Relaxed structures: AlB5N6

Hydrostatic pressure was applied to AlB5N6. The atoms and the lattice relaxed at each pressure.

AlB5N6 (Amm2), at 1.5 GPa, relaxed in PBE+D3(BJ) (VASP):
{"group": "Amm2", "cell": {"a": 6.37, "b": 2.584, "c": 13.735}, "sites": [["Al", "2a", 0, 0, 0.9928], ["B", "2a", 0, 0, 0.3201], ["B", "2a", 0, 0, 0.6697], ["B", "2b", 0.5, 0, 0.0057], ["B", "2b", 0.5, 0, 0.3374], ["B", "2b", 0.5, 0, 0.6714], ["N", "2a", 0, 0, 0.2185], ["N", "2a", 0, 0, 0.5696], ["N", "2a", 0, 0, 0.8677], ["N", "2b", 0.5, 0, 0.1157], ["N", "2b", 0.5, 0, 0.4492], ["N", "2b", 0.5, 0, 0.7822]]}

AlB5N6 (Amm2), at 3 GPa, relaxed in PBE+D3(BJ) (VASP):
{"group": "Amm2", "cell": {"a": 6.195, "b": 2.58, "c": 13.717}, "sites": [["Al", "2a", 0, 0, 0.0071], ["B", "2a", 0, 0, 0.3302], ["B", "2a", 0, 0, 0.6798], ["B", "2b", 0.5, 0, 0.3287], ["B", "2b", 0.5, 0, 0.6628], ["B", "2b", 0.5, 0, 0.9943], ["N", "2a", 0, 0, 0.1322], ["N", "2a", 0, 0, 0.4302], ["N", "2a", 0, 0, 0.7813], ["N", "2b", 0.5, 0, 0.218], ["N", "2b", 0.5, 0, 0.5509], ["N", "2b", 0.5, 0, 0.8845]]}

AlB5N6 (Amm2), at 4.5 GPa, relaxed in PBE+D3(BJ) (VASP):
{"group": "Amm2", "cell": {"a": 6.06, "b": 2.576, "c": 13.7}, "sites": [["Al", "2a", 0, 0, 0.9929], ["B", "2a", 0, 0, 0.3203], ["B", "2a", 0, 0, 0.6699], ["B", "2b", 0.5, 0, 0.0057], ["B", "2b", 0.5, 0, 0.337], ["B", "2b", 0.5, 0, 0.6712], ["N", "2a", 0, 0, 0.2188], ["N", "2a", 0, 0, 0.5699], ["N", "2a", 0, 0, 0.8679], ["N", "2b", 0.5, 0, 0.1155], ["N", "2b", 0.5, 0, 0.449], ["N", "2b", 0.5, 0, 0.7819]]}
